Relaxed structures: CoPd

The amount of Ir in CoPd was varied, by putting it in place of one Co atom (site 3 of 3) in cells of 24 and 12 atoms. In each cell the atoms and the lattice relaxed.

CoPd (P3m1), spin-polarized, relaxed in r2SCAN:
{"group": "P3m1", "cell": {"a": 2.668, "c": 12.77}, "sites": [["Co", "1b", "1/3", "2/3", 0.0752], ["Co", "1b", "1/3", "2/3", 0.4115], ["Co", "1c", "2/3", "1/3", 0.9297], ["Pd", "1b", "1/3", "2/3", 0.7644], ["Pd", "1c", "2/3", "1/3", 0.2427], ["Pd", "1c", "2/3", "1/3", 0.5765]]}

CoPd (P3m1), spin-polarized, relaxed in PBEsol:
{"group": "P3m1", "cell": {"a": 2.647, "c": 12.605}, "sites": [["Co", "1b", "1/3", "2/3", 0.0757], ["Co", "1b", "1/3", "2/3", 0.4112], ["Co", "1c", "2/3", "1/3", 0.9297], ["Pd", "1b", "1/3", "2/3", 0.7633], ["Pd", "1c", "2/3", "1/3", 0.2444], ["Pd", "1c", "2/3", "1/3", 0.5757]]}

CoPd (P3m1), spin-polarized, relaxed in HSE06 (doubtful: the run may have ended in a false, metastable or unconverged electronic or spin state):
{"group": "P3m1", "cell": {"a": 2.731, "c": 12.823}, "sites": [["Co", "1b", "1/3", "2/3", 0.0753], ["Co", "1b", "1/3", "2/3", 0.4133], ["Co", "1c", "2/3", "1/3", 0.9258], ["Pd", "1b", "1/3", "2/3", 0.7634], ["Pd", "1c", "2/3", "1/3", 0.2438], ["Pd", "1c", "2/3", "1/3", 0.5784]]}

Ir substituting for Co (site 3 of 3) in CoPd (P3m1), 8.33% Ir, spin-polarized, relaxed in r2SCAN:
{"group": "P3m1", "cell": {"a": 5.347, "c": 12.867}, "sites": [["Co", "1b", "1/3", "2/3", 0.0756], ["Co", "1b", "1/3", "2/3", 0.4125], ["Co", "3d", 0.3321, 0.1661, 0.4117], ["Co", "3d", 0.3441, 0.172, 0.0787], ["Co", "3d", 0.5014, 0.0028, 0.9291], ["Ir", "1a", 0, 0, 0.9315], ["Pd", "1a", 0, 0, 0.2433], ["Pd", "1a", 0, 0, 0.5747], ["Pd", "1b", "1/3", "2/3", 0.7638], ["Pd", "3d", 0.0005, 0.5003, 0.2448], ["Pd", "3d", 0.335, 0.1675, 0.7599], ["Pd", "3d", 0.5, 0, 0.5753]]}

Ir substituting for Co (site 3 of 3) in CoPd (P3m1), 8.33% Ir, spin-polarized, relaxed in PBEsol:
{"group": "P3m1", "cell": {"a": 5.304, "c": 12.701}, "sites": [["Co", "1b", "1/3", "2/3", 0.0768], ["Co", "1b", "1/3", "2/3", 0.4118], ["Co", "3d", 0.3328, 0.1664, 0.4113], ["Co", "3d", 0.3458, 0.1729, 0.079], ["Co", "3d", 0.5004, 0.0008, 0.9299], ["Ir", "1a", 0, 0, 0.9306], ["Pd", "1a", 0, 0, 0.2444], ["Pd", "1a", 0, 0, 0.5738], ["Pd", "1b", "1/3", "2/3", 0.7622], ["Pd", "3d", 0.0002, 0.5001, 0.5743], ["Pd", "3d", 0.0006, 0.5003, 0.2463], ["Pd", "3d", 0.3351, 0.1675, 0.7593]]}

Ir substituting for Co (site 3 of 3) in CoPd (P3m1), 16.7% Ir, spin-polarized, relaxed in r2SCAN:
12
Lattice="2.6841 0 0 -1.3421 2.3245 0 0 0 25.8149" pbc="T T T"
Co 0 1.55 0.934
Pd 1.342 0.775 3.068
Co 0 1.55 5.22
Pd 1.342 0.775 7.302
Pd 0 1.55 9.674
Ir 1.342 0.775 12.027
Co 0 1.55 14.042
Pd 1.342 0.775 16.17
Co 0 1.55 18.323
Pd 1.342 0.775 20.419
Pd 0 1.55 22.805
Co 1.342 0.775 24.905

Ir substituting for Co (site 3 of 3) in CoPd (P3m1), 16.7% Ir, spin-polarized, relaxed in PBEsol:
12
Lattice="2.6647 0 0 -1.3324 2.3077 0 0 0 25.4724" pbc="T T T"
Co 0 1.538 0.931
Pd 1.332 0.769 3.047
Co 0 1.538 5.147
Pd 1.332 0.769 7.2
Pd 0 1.538 9.547
Ir 1.332 0.769 11.858
Co 0 1.538 13.871
Pd 1.332 0.769 15.979
Co 0 1.538 18.067
Pd 1.332 0.769 20.131
Pd 0 1.538 22.486
Co 1.332 0.769 24.571

Ir substituting for Co (site 3 of 3) in CoPd (P3m1), 16.7% Ir, spin-polarized, relaxed in HSE06 (doubtful: the run may have ended in a false, metastable or unconverged electronic or spin state):
12
Lattice="2.725 0 0 -1.3625 2.36 0 0 0 25.9472" pbc="T T T"
Co 0 1.573 0.959
Pd 1.363 0.787 3.113
Co 0 1.573 5.28
Pd 1.363 0.787 7.39
Pd 0 1.573 9.743
Ir 1.363 0.787 12.022
Co 0 1.573 14.093
Pd 1.363 0.787 16.238
Co 0 1.573 18.394
Pd 1.363 0.787 20.539
Pd 0 1.573 22.915
Co 1.363 0.787 24.996
